Computed properties of Mn2Ga2AlIn (Cm)

Mn2Ga2AlIn was modelled from MnGaAl (Amm2) by replacing 50% of the Al by In in an ordered pattern, then rearranging the In and Al atoms into a pattern of space group Cm.

Method
Structure relaxed by PBEsol in a DFT program. Also run on that structure: the hybrid HSE06.

Computing times, on virtual CPUs of a shared AMD EPYC server
Method | k-points | One run
PBEsol | 5×5×4 | 2.4 min on 4 CPUs
r2SCAN | 5×5×4 | 2.7 min on 4 CPUs
HSE06 | 5×5×4 | 6.4 min on 16 CPUs
PBEsol+DMFT (w2dynamics) | 6×6×4 | not given
One run is the wall time to compute the 24-atom cell from scratch, at fixed geometry with those k-points, plus any analysis of its bands, orbitals and charges, which differs between methods. DMFT's k-points and times are for primitive cells, which can have fewer atoms, and one run covers its bands and all the iterations of its loop.

The formation energy's elemental references include antiferromagnetic fcc Mn. HSE06 tends to make a metal's bands too wide and its moments too large, so a GGA is often nearer to measurement. Bulk Mn2Ga2AlIn (Cm order) was computed with parallel spins. At its relaxed geometry under PBEsol, one antiparallel start ends within 15 meV per magnetic atom, so the true order is left open. The k-mesh alone can make changes of about 3% in the density of states, so its trend here is hardly resolved.

Structure
The crystal is monoclinic (Cm). Its primitive cell in extended XYZ format, in Å:
24
Lattice="-4.3058 5.3633 -0.0001 4.3058 5.3633 -0.0001 0 0.0001 -8.6365" pbc="T T T"
In 0 10.697 -6.458
In 0 2.708 -2.121
In -2.157 5.364 -4.251
In 2.157 5.364 -4.251
Al 0 5.378 -6.463
Al 0 8.033 -2.113
Al -2.153 8.044 -8.598
Al 2.153 8.044 -8.598
Mn 0 1.455 -4.34
Mn 0 4.093 -8.595
Mn 0 6.791 -4.315
Mn 0 9.362 -0.035
Mn 0 9.25 -4.273
Mn 0 1.31 -8.637
Mn 0 3.962 -4.378
Mn 0 6.685 -8.632
Ga 0 10.663 -2.163
Ga 0 2.737 -6.537
Ga 0 5.433 -2.161
Ga 0 7.981 -6.52
Ga -2.152 5.363 -0.011
Ga -2.149 8.047 -4.36
Ga 2.152 5.363 -0.011
Ga 2.149 8.047 -4.36

Stability
At 0 K, the machine-learned potential PET-OMat-S finds no imaginary vibration at the zone centre. In PBEsol another ordering, of space group Pmm2, lies 7 meV/atom lower.

Properties
Method | Formation energy (eV/atom) | Spin moment per atom (μB) | Volume per atom (Å³)
PBEsol | −0.070 | 0.46 | 16.62
HSE06 | n/a | 0.98 | n/a

It has no band gap in PBEsol, and the states at the Fermi level are mainly Mn d. It has none in HSE06 either. Dynamical mean-field theory (PBEsol+DMFT in w2dynamics; U = 6 eV and J = 0.76 eV on Mn d) describes the paramagnet at 600 K. Such results depend on U and J. The paramagnet is a metal whose quasiparticles are damped, so its mass enhancement is rough. It has a mass enhancement of 3.3 and unscreened d moments of up to 1.6 μB.